Relaxed structures: GeSi2N4

In GeSi2N4, one N atom in 16 (site 1 of 4) was replaced by C or O. All runs used one cell of 28 atoms, in which the atoms and the lattice relaxed.

C substituting for N (site 1 of 4) in GeSi2N4 (P21/m), 1 in 16, spin-polarized, relaxed in PBEsol (VASP):
28
Lattice="0 -5.9172 0 7.8375 0 -0.032 3.891 2.9586 6.7627" pbc="T T T"
N 5.332 -5.178 0.259
N 5.371 -2.219 0.281
Si 5.334 -3.695 1.198
Si 5.334 -0.743 1.198
Ge 2.268 -3.697 1.564
Ge 2.268 -0.74 1.564
N 1.327 0.74 2.002
N 1.332 -2.219 2.074
N 6.769 -3.693 2.195
N 6.769 -0.745 2.195
N 3.967 -3.698 2.273
N 3.967 -0.74 2.273
Si 7.564 -2.219 2.715
Si 7.575 0.74 2.66
Si 4.166 -3.694 4
Si 4.166 -0.744 4
N 4.988 -2.219 4.483
N 7.761 -2.219 4.462
N 4.926 0.74 4.52
C 7.772 0.74 4.463
N 10.434 -3.686 4.7
N 10.434 -0.752 4.7
Ge 9.48 -2.219 5.181
Ge 9.506 0.74 5.198
Si 6.375 -2.219 5.543
Si 6.327 0.74 5.56
N 6.344 -0.745 6.484
N 6.344 2.224 6.484

O substituting for N (site 1 of 4) in GeSi2N4 (P21/m), 1 in 16, relaxed in PBEsol (VASP):
28
Lattice="0 -5.926 0 7.9456 0 0.0157 3.9858 2.963 6.7064" pbc="T T T"
N 5.381 -5.185 0.3
N 5.434 -2.222 0.325
Si 5.409 -3.696 1.219
Si 5.409 -0.748 1.219
Ge 2.324 -3.708 1.585
Ge 2.324 -0.736 1.585
N 1.369 -2.222 2.032
N 1.354 0.741 2.11
N 6.883 -3.695 2.18
N 6.883 -0.75 2.18
N 4.03 -3.708 2.281
N 4.03 -0.737 2.281
Si 7.697 -2.222 2.704
Si 7.636 0.741 2.657
Si 4.267 -3.678 3.998
Si 4.267 -0.766 3.998
O 7.568 0.741 4.332
N 5.161 -2.222 4.437
N 7.943 -2.222 4.432
N 4.984 0.741 4.525
N 10.672 -3.649 4.759
N 10.672 -0.795 4.759
Ge 9.649 -2.222 5.175
Ge 9.726 0.741 5.17
Si 6.554 -2.222 5.486
Si 6.39 0.741 5.519
N 6.512 -0.741 6.431
N 6.512 2.222 6.431
